Relaxed structures: Rb2NiBr4Cl2

Films of Rb2NiBr4Cl2 with (101) faces were cut to different thicknesses. Each has the bulk's composition, and bare surfaces. Indices refer to the conventional cell of the ordered crystal (I4/mmm). On the cubic axes of the simpler crystal in which Cl and Br aren't told apart, (101) is of the type {111}. The in-plane lattice was held at the bulk's, and all atoms relaxed.

Rb2NiBr4Cl2 (I4/mmm), relaxed in PBEsol:
{"group": "I4/mmm", "cell": {"a": 6.946, "c": 10.378}, "sites": [["Br", "8h", 0.2432, 0.2432, 0], ["Cl", "4e", 0, 0, 0.2133], ["Ni", "2a", 0, 0, 0], ["Rb", "4d", 0, 0.5, 0.25]]}

Rb2NiBr4Cl2 (I4/mmm), relaxed in r2SCAN+rVV10:
{"group": "I4/mmm", "cell": {"a": 7.028, "c": 10.16}, "sites": [["Br", "8h", 0.2415, 0.2415, 0], ["Cl", "4e", 0, 0, 0.2194], ["Ni", "2a", 0, 0, 0], ["Rb", "4d", 0, 0.5, 0.25]]}

The (101) surface of Rb2NiBr4Cl2 (I4/mmm), 5.8 Å film, relaxed in r2SCAN:
9
Lattice="7.1518 0 0 -3.5759 6.2808 0 0 0 15.8877" pbc="T T F"
Br -1.693 2.985 6.497
Br 1.693 2.985 6.497
Cl 0 5.785 6.744
Rb 3.576 6.051 6.672
Ni 0 3.905 7.944
Cl 0 2.024 9.143
Rb 3.576 1.759 9.216
Br -1.693 4.824 9.391
Br 1.693 4.824 9.391

The (101) surface of Rb2NiBr4Cl2 (I4/mmm), 5.8 Å film, relaxed in PBEsol:
9
Lattice="6.9473 0 0 -3.4737 6.2432 0 0 0 15.8877" pbc="T T F"
Br 1.673 2.974 6.505
Br 5.274 2.974 6.505
Rb 3.474 6.029 6.685
Cl 0 5.751 6.76
Ni 0 3.881 7.944
Cl 0 2.011 9.128
Rb 3.474 1.734 9.203
Br -1.673 4.789 9.382
Br 1.673 4.789 9.382

The (101) surface of Rb2NiBr4Cl2 (I4/mmm), 5.8 Å film, relaxed in r2SCAN+rVV10:
9
Lattice="7.0282 0 0 -3.5141 6.1767 0 0 0 15.8877" pbc="T T F"
Br 1.686 2.919 6.5
Br 5.342 2.919 6.5
Cl 0 5.715 6.741
Rb 3.514 5.952 6.651
Ni 0 3.84 7.944
Cl 0 1.965 9.147
Rb 3.514 1.728 9.237
Br -1.686 4.761 9.388
Br 1.686 4.761 9.388

The (101) surface of Rb2NiBr4Cl2 (I4/mmm), 11.6 Å film, relaxed in r2SCAN:
18
Lattice="7.1518 0 0 -3.5759 6.2808 0 0 0 21.6631" pbc="T T F"
Br 1.699 2.92 6.457
Br 5.453 2.92 6.457
Rb 3.576 6.012 6.611
Cl 0 5.73 6.681
Ni 0 3.853 7.877
Cl 0 1.994 9.121
Rb 3.576 1.718 9.334
Br -1.696 4.782 9.317
Br 1.696 4.782 9.317
Br 1.88 0.651 12.346
Br 5.272 0.651 12.346
Rb 0 3.715 12.329
Cl 3.576 3.439 12.542
Ni 3.576 1.58 13.786
Cl 0 5.984 14.982
Rb 3.576 5.702 15.052
Br 1.877 2.513 15.206
Br 5.275 2.513 15.206

The (101) surface of Rb2NiBr4Cl2 (I4/mmm), 11.6 Å film, relaxed in PBEsol:
18
Lattice="6.9473 0 0 -3.4737 6.2432 0 0 0 21.6631" pbc="T T F"
Br 1.684 2.944 6.514
Br 5.264 2.944 6.514
Cl 0 5.731 6.744
Rb 3.474 6.028 6.667
Ni 0 3.864 7.926
Cl 0 2.016 9.151
Rb 3.474 1.721 9.355
Br -1.677 4.785 9.361
Br 1.677 4.785 9.361
Br 1.796 0.616 12.302
Br 5.151 0.616 12.302
Rb 0 3.68 12.308
Cl 3.474 3.385 12.512
Ni 3.474 1.536 13.737
Cl 0 5.913 14.92
Rb 3.474 5.616 14.996
Br 1.79 2.456 15.149
Br 5.157 2.456 15.149

The (101) surface of Rb2NiBr4Cl2 (I4/mmm), 11.6 Å film, relaxed in r2SCAN+rVV10:
18
Lattice="7.0282 0 0 -3.5141 6.1767 0 0 0 21.6631" pbc="T T F"
Br 1.693 2.833 6.5
Br 5.336 2.833 6.5
Rb 3.514 5.89 6.635
Cl 0 5.641 6.715
Ni 0 3.77 7.916
Cl 0 1.919 9.167
Rb 3.514 1.676 9.363
Br -1.69 4.703 9.351
Br 1.69 4.703 9.351
Br 1.824 0.641 12.312
Br 5.204 0.641 12.312
Rb 0 3.667 12.3
Cl 3.514 3.425 12.496
Ni 3.514 1.574 13.747
Cl 0 5.879 14.948
Rb 3.514 5.63 15.029
Br 1.821 2.51 15.163
Br 5.207 2.51 15.163

The (101) surface of Rb2NiBr4Cl2 (I4/mmm), 17.3 Å film, relaxed in r2SCAN:
27
Lattice="7.1518 0 0 -3.5759 6.2808 0 0 0 27.4384" pbc="T T F"
Br 1.7 2.88 6.393
Br 5.451 2.88 6.393
Rb 3.576 5.975 6.543
Cl 0 5.69 6.615
Ni 0 3.814 7.811
Cl 0 1.955 9.056
Rb 3.576 1.674 9.284
Br -1.697 4.744 9.25
Br 1.697 4.744 9.25
Br 1.875 0.576 12.31
Br 5.277 0.576 12.31
Rb 0 3.663 12.255
Cl 3.576 3.375 12.466
Ni 3.576 1.529 13.719
Cl 0 5.963 14.972
Br 1.875 2.481 15.128
Br 5.277 2.481 15.128
Rb 3.576 5.675 15.183
Rb 3.576 1.383 18.154
Br -1.879 4.594 18.188
Br 1.879 4.594 18.188
Cl 0 1.102 18.382
Ni 3.576 5.524 19.627
Cl 3.576 3.648 20.824
Rb 0 3.363 20.896
Br 1.7 0.177 21.046
Br 5.451 0.177 21.046

The (101) surface of Rb2NiBr4Cl2 (I4/mmm), 17.3 Å film, relaxed in PBEsol:
27
Lattice="6.9473 0 0 -3.4737 6.2432 0 0 0 27.4384" pbc="T T F"
Br 1.686 2.939 6.521
Br 5.262 2.939 6.521
Cl 0 5.726 6.747
Rb 3.474 6.026 6.669
Ni 0 3.86 7.93
Cl 0 2.012 9.158
Rb 3.474 1.713 9.369
Br -1.677 4.783 9.364
Br 1.677 4.783 9.364
Br 1.786 0.578 12.315
Br 5.161 0.578 12.315
Rb 0 3.665 12.287
Cl 3.474 3.357 12.485
Ni 3.474 1.519 13.719
Cl 0 5.925 14.953
Br 1.786 2.461 15.123
Br 5.161 2.461 15.123
Rb 3.474 5.617 15.152
Rb 3.474 1.326 18.069
Br -1.796 4.499 18.074
Br 1.796 4.499 18.074
Cl 0 1.026 18.28
Ni 3.474 5.422 19.508
Cl 3.474 3.556 20.692
Rb 0 3.256 20.769
Br 1.686 0.1 20.918
Br 5.262 0.1 20.918

The (101) surface of Rb2NiBr4Cl2 (I4/mmm), 17.3 Å film, relaxed in r2SCAN+rVV10:
27
Lattice="7.0282 0 0 -3.5141 6.1767 0 0 0 27.4384" pbc="T T F"
Br 1.694 2.782 6.496
Br 5.334 2.782 6.496
Rb 3.514 5.842 6.628
Cl 0 5.589 6.709
Ni 0 3.719 7.91
Cl 0 1.869 9.163
Br -1.69 4.652 9.344
Br 1.69 4.652 9.344
Rb 3.514 1.621 9.364
Br 1.818 0.549 12.316
Br 5.211 0.549 12.316
Rb 0 3.596 12.28
Cl 3.514 3.344 12.462
Ni 3.514 1.503 13.719
Cl 0 5.839 14.976
Br 1.818 2.458 15.122
Br 5.211 2.458 15.122
Rb 3.514 5.587 15.159
Rb 3.514 1.385 18.075
Br -1.824 4.531 18.094
Br 1.824 4.531 18.094
Cl 0 1.138 18.275
Ni 3.514 5.464 19.529
Cl 3.514 3.594 20.729
Rb 0 3.342 20.811
Br 1.694 0.224 20.943
Br 5.334 0.224 20.943
